Crystal record: KNaCdS2 (I-4m2)

This crystal was built from RbNaCdTe2 (I-4m2) by replacing Rb by K, then replacing Te by S.

We optimised the atoms and lattice with plane-wave r2SCAN in our DFT code, keeping the symmetry. We then ran the hybrid HSE06 (our DFT code) on the result. For comparison we relaxed it with PBEsol (VASP).

Computing times, on virtual CPUs of a shared AMD EPYC server
Method | k-points | One run
r2SCAN (our DFT code) | 5×5×5 | 30 s on 1 CPU
PBEsol (VASP) | 5×5×5 | not given
r2SCAN+D3(BJ) (our DFT code) | 5×5×5 | 14 s on 1 CPU
SCAN+rVV10 (VASP) | 5×5×5 | not given
HSE06 (our DFT code) | 4×4×4 | 62 s on 1 CPU
DD-r2SCANH+SOC (our DFT code) | 3×3×3 | 2.5 min on 2 CPUs
RPA@r2SCAN (VASP) | n/a | not given
One run is the wall time to compute the 5-atom cell from scratch, at fixed geometry with those k-points, plus any analysis of its bands, orbitals and charges, which differs between methods. One run of DD-r2SCANH+SOC (our DFT code) leaves out the run for its permittivity. Semilocal runs correct the energies, forces and stresses of HSE06 (our DFT code) for a coarse k-mesh, and a single run's time leaves them out. The RPA's time for a cell covers about twenty starts of its program, on the primitive cell and several k-meshes, which count as one run.

A machine-learned potential finds that this structure, once disturbed, distorts and gains at least 19 meV per atom. The formation energy's elemental references include the S8 molecule. The HSE06 k-mesh is coarse, which can put its gap about 0.05 eV off.

Property | Method and value
Band gap (eV) | r2SCAN gives 1.96, HSE06 gives 2.45, PBEsol gives 1.40
Formation energy (eV/atom) | r2SCAN gives −1.102, PBEsol gives −0.895
Volume per atom (Å³) | r2SCAN gives 25.65, PBEsol gives 24.89
Harmonic-mean electron mass (m_e) | r2SCAN gives 0.267, HSE06 gives 0.261, PBEsol gives 0.226

In r2SCAN the gap is direct; the valence edge is mainly S p; the conduction edge is mainly K s, S s and Cd s. The hybrid DD-r2SCANH+SOC in our DFT code disagrees on the band gap, giving 3.33 eV.

At 0 K, r2SCAN finds no imaginary vibration at the zone centre, though PBEsol finds almost no stiffness against one strain. The RPA's numerical error is about 5 meV per atom in a crystal with a clear gap and 15 in one without, or at times three times that, so it doesn't resolve smaller differences. In RPA@r2SCAN (VASP), at the r2SCAN geometry, this crystal's formation energy from the elements is −1.135 eV/atom.

data_KNaCdS2
_symmetry_space_group_name_H-M 'I-4m2'
_symmetry_Int_Tables_number 119
_cell_length_a 4.325
_cell_length_b 4.325
_cell_length_c 13.713
_cell_angle_alpha 90
_cell_angle_beta 90
_cell_angle_gamma 90
loop_
_atom_site_label
_atom_site_fract_x
_atom_site_fract_y
_atom_site_fract_z
Na1 0.5 0 0.25
K1 0 0 0
Cd1 0 0.5 0.25
S1 0 0 0.3597